Relaxed structures: HfTi5In6

One point defect at a time was put into HfTi5In6: In vacancy (next to 2 Hf, 4 In and 6 Ti); In vacancy (next to 1 Hf, 4 In and 7 Ti). The perfect cell has 36 atoms. Its lattice was held, and the atoms relaxed.

HfTi5In6 (Immm), relaxed in PBEsol:
{"group": "Immm", "cell": {"a": 4.209, "b": 8.497, "c": 12.639}, "sites": [["Hf", "2a", 0, 0, 0], ["In", "4h", 0, 0.2439, 0.5], ["In", "8l", 0, 0.253, 0.168], ["Ti", "2d", 0, 0.5, 0], ["Ti", "4i", 0, 0, 0.3316], ["Ti", "4j", 0, 0.5, 0.3318]]}

A neutral In vacancy (next to 2 Hf, 4 In and 6 Ti) in HfTi5In6 (Immm), 36-atom cell, relaxed in r2SCAN:
{"group": "Imm2", "cell": {"a": 12.718, "b": 12.738, "c": 8.601}, "sites": [["Hf", "2a", 0, 0, 0.9999], ["Hf", "4c", 0.1639, 0.5, 0.499], ["In", "2b", 0, 0.5, 0.7582], ["In", "4c", 0.1672, 0, 0.2546], ["In", "4c", 0.1677, 0, 0.7451], ["In", "4d", 0, 0.1665, 0.7478], ["In", "4d", 0, 0.1673, 0.2527], ["In", "8e", 0.1589, 0.3384, 0.2468], ["In", "8e", 0.1693, 0.3294, 0.7523], ["Ti", "2a", 0, 0, 0.5001], ["Ti", "4c", 0.1674, 0.5, 0.9996], ["Ti", "4d", 0, 0.3286, 0.503], ["Ti", "4d", 0, 0.3303, 0.9988], ["Ti", "8e", 0.1668, 0.167, 0.5], ["Ti", "8e", 0.1671, 0.1679, 0.0001]]}

A neutral In vacancy (next to 2 Hf, 4 In and 6 Ti) in HfTi5In6 (Immm), 36-atom cell, relaxed in PBEsol:
{"group": "Imm2", "cell": {"a": 12.626, "b": 12.639, "c": 8.497}, "sites": [["Hf", "2a", 0, 0, 0.9999], ["Hf", "4c", 0.1635, 0.5, 0.4984], ["In", "2b", 0, 0.5, 0.7583], ["In", "4c", 0.1676, 0, 0.2551], ["In", "4c", 0.1678, 0, 0.7445], ["In", "4d", 0, 0.1668, 0.7475], ["In", "4d", 0, 0.1673, 0.2529], ["In", "8e", 0.1589, 0.3381, 0.2465], ["In", "8e", 0.1691, 0.3295, 0.7526], ["Ti", "2a", 0, 0, 0.5001], ["Ti", "4c", 0.1666, 0.5, 0.0003], ["Ti", "4d", 0, 0.3292, 0.5028], ["Ti", "4d", 0, 0.3303, 0.9989], ["Ti", "8e", 0.1671, 0.1675, 0.5001], ["Ti", "8e", 0.1674, 0.1674, 0.0001]]}

A neutral In vacancy (next to 1 Hf, 4 In and 7 Ti) in HfTi5In6 (Immm), 36-atom cell, relaxed in r2SCAN:
35
Lattice="0 -8.6007 0 6.3588 -4.3004 6.3691 -6.3588 -4.3004 6.3691" pbc="T T T"
In 0 -6.428 2.14
Ti -2.104 -4.289 2.136
Ti 2.12 -4.3 2.138
In 0.013 -2.175 2.137
Ti -2.097 -8.619 2.152
Ti 2.12 -8.601 2.152
In -2.22 -6.471 4.131
In 2.12 -10.729 4.241
Ti 0.005 -8.599 4.228
In 2.12 -6.465 4.231
Ti 0.009 -4.301 4.221
In -2.084 -10.728 4.262
In -0.032 -6.494 6.332
In 4.271 -6.494 6.332
Hf 2.12 -12.891 6.392
In -4.239 -10.705 6.372
Ti -6.355 -8.602 6.369
Ti -2.124 -8.602 6.369
Ti 2.12 -8.587 6.352
In -4.239 -6.501 6.361
Hf -6.354 -4.302 6.365
Hf -2.124 -4.302 6.365
In 0.082 -10.702 6.47
In 4.157 -10.702 6.47
Ti -0.023 -12.919 8.521
In -2.12 -10.728 8.509
Ti -0.015 -8.589 8.505
In -2.132 -6.476 8.506
In 2.12 -6.483 8.507
In 0.101 -10.771 10.5
In -0.036 -15.029 10.631
Ti -2.124 -12.9 10.597
Ti 2.12 -12.915 10.601
Ti -2.129 -8.601 10.59
Ti 2.12 -8.603 10.592

A neutral In vacancy (next to 1 Hf, 4 In and 7 Ti) in HfTi5In6 (Immm), 36-atom cell, relaxed in PBEsol:
35
Lattice="0 -8.4968 0 6.3128 -4.2484 6.3193 -6.3128 -4.2484 6.3193" pbc="T T T"
Ti -2.082 -8.514 2.127
Ti 2.104 -8.497 2.128
In 0.001 -6.347 2.125
Ti -2.093 -4.238 2.124
Ti 2.104 -4.247 2.126
In 0.011 -2.152 2.123
In -2.205 -6.395 4.095
In -2.07 -10.596 4.225
In 2.104 -10.596 4.207
Ti 0.002 -8.495 4.194
In 2.104 -6.389 4.201
Ti 0.008 -4.249 4.199
Hf 2.104 -12.731 6.348
In -4.209 -10.57 6.319
Ti -2.106 -8.497 6.316
Ti 2.104 -8.486 6.309
In -4.209 -6.428 6.311
In -0.03 -6.42 6.285
In 4.239 -6.42 6.285
Hf -2.109 -4.251 6.313
In 0.079 -10.568 6.42
In 4.129 -10.568 6.42
Ti -0.022 -12.763 8.446
In -2.105 -10.596 8.444
Ti -0.011 -8.487 8.443
In -2.115 -6.401 8.442
In 2.104 -6.406 8.443
In 0.101 -10.643 10.414
In -0.034 -14.845 10.544
Ti 2.104 -12.756 10.509
Ti -2.107 -12.743 10.514
Ti -2.112 -8.497 10.518
Ti 2.104 -8.501 10.511
Ti 0.001 -12.745 12.636
Hf 0.004 -8.5 12.632
